Ta2CoNi3 (R-3m)

This crystal was modelled from TaCo2 (Fd-3m) by replacing 75% of the Co by Ni in an ordered pattern.

How was it computed?
Our DFT code relaxed the cell in r2SCAN, with our DFT code's soft PAW datasets, plane waves to 500 eV, Gaussian smearing of 0.1 eV. That geometry also served for PBEsol+SOC (VASP). A copy was also relaxed with the hybrid HSE06 (our DFT code) and PBEsol (our DFT code).

Computing times, on virtual CPUs of a shared AMD EPYC server
Method | k-points | One run
r2SCAN (our DFT code) | 10×10×10 | 53 s on 1 CPU
PBEsol (our DFT code) | 10×10×10 | 32 s on 1 CPU
PBEsol+SOC (VASP) | 10×10×10 | not given
mBEEF (VASP) | 10×10×10 | not given
HSE06 (our DFT code) | 8×8×8 | 46 s on 6 CPUs
One run is the wall time to compute the 6-atom cell from scratch, at fixed geometry with those k-points, plus any analysis of its bands, orbitals and charges, which differs between methods.

The properties listed below are for a state with no moment on Co or Ni. HSE06 tends to make a metal's bands too wide and its moments too large, so a GGA is often nearer to measurement. The density of states is a broadened average over interpolated bands, and can be 20% or more from the value at the Fermi level itself.

Where are the atoms?
data_Ta2CoNi3
_symmetry_space_group_name_H-M 'R-3m'
_symmetry_Int_Tables_number 166
_cell_length_a 4.719
_cell_length_b 4.719
_cell_length_c 11.696
_cell_angle_alpha 90
_cell_angle_beta 90
_cell_angle_gamma 120
loop_
_atom_site_label
_atom_site_fract_x
_atom_site_fract_y
_atom_site_fract_z
Ni1 0 0.5 0
Co1 0 0 0.5
Ta1 0 0 0.1252

What does the calculation predict?
Property | Method and value
Formation energy (eV/atom) | r2SCAN gives −0.186, HSE06 gives 0.001, PBEsol gives −0.269
Volume per atom (Å³) | r2SCAN gives 12.53, HSE06 gives 12.51, PBEsol gives 12.40
Bulk modulus (GPa) | HSE06 gives 250, PBEsol gives 257
Density of states within 0.4 eV of E_F (states/eV per atom) | r2SCAN gives 1.12, HSE06 gives 0.77, PBEsol gives 1.19, PBEsol+SOC gives 1.21
Shear modulus (GPa) | HSE06 gives 107, PBEsol gives 118
Debye temperature from elasticity (K) | HSE06 gives 408, PBEsol gives 428

It has no band gap in r2SCAN, and the states at the Fermi level are mainly Ta d and Ni d. It has none in HSE06 either. The force field EAM disagrees on the shear modulus, giving 71 GPa.

What is known of its stability?
At 0 K, r2SCAN finds no imaginary vibration at the zone centre.